Relaxed structures: CsTlCl3

A uniaxial stress strained CsTlCl3 along [111]. Positive strain is tensile. The atoms and the rest of the lattice relaxed, so that the only stress is the imposed one.

CsTlCl3 (Fm-3m), unstable to distortion according to a learned potential, relaxed in LDA (VASP):
{"group": "Fm-3m", "cell": {"a": 10.811}, "sites": [["Cl", "24e", 0, 0, 0.2384], ["Cs", "8c", 0.25, 0.25, 0.25], ["Tl", "4a", 0, 0, 0], ["Tl", "4b", 0, 0, 0.5]]}

CsTlCl3 (Fm-3m), -3% uniaxial strain along [111], relaxed in LDA (VASP):
{"group": "R-3m", "cell": {"a": 7.748, "c": 18.164}, "sites": [["Cl", "18h", 0.0187, 0.5094, 0.7479], ["Cs", "6c", 0, 0, 0.2491], ["Tl", "3a", 0, 0, 0], ["Tl", "3b", 0, 0, 0.5]]}

CsTlCl3 (Fm-3m), -1.5% uniaxial strain along [111], relaxed in LDA (VASP):
{"group": "R-3m", "cell": {"a": 7.697, "c": 18.445}, "sites": [["Cl", "18h", 0.0172, 0.5086, 0.7471], ["Cs", "6c", 0, 0, 0.2492], ["Tl", "3a", 0, 0, 0], ["Tl", "3b", 0, 0, 0.5]]}

CsTlCl3 (Fm-3m), +1.5% uniaxial strain along [111], relaxed in LDA (VASP):
{"group": "R-3m", "cell": {"a": 7.591, "c": 19.006}, "sites": [["Cl", "18h", 0.0133, 0.5067, 0.745], ["Cs", "6c", 0, 0, 0.2523], ["Tl", "3a", 0, 0, 0], ["Tl", "3b", 0, 0, 0.5]]}

CsTlCl3 (Fm-3m), +3% uniaxial strain along [111], relaxed in LDA (VASP) (doubtful):
{"group": "R-3m", "cell": {"a": 7.545, "c": 19.287}, "sites": [["Cl", "18h", 0.0106, 0.5053, 0.7435], ["Cs", "6c", 0, 0, 0.2568], ["Tl", "3a", 0, 0, 0], ["Tl", "3b", 0, 0, 0.5]]}

CsTlCl3 (Fm-3m), +3% uniaxial strain along [111], other dimensions held, relaxed in LDA (VASP):
{"group": "R-3m", "cell": {"a": 7.645, "c": 19.287}, "sites": [["Cl", "18h", 0.0129, 0.5064, 0.7434], ["Cs", "6c", 0, 0, 0.2576], ["Tl", "3a", 0, 0, 0], ["Tl", "3b", 0, 0, 0.5]]}
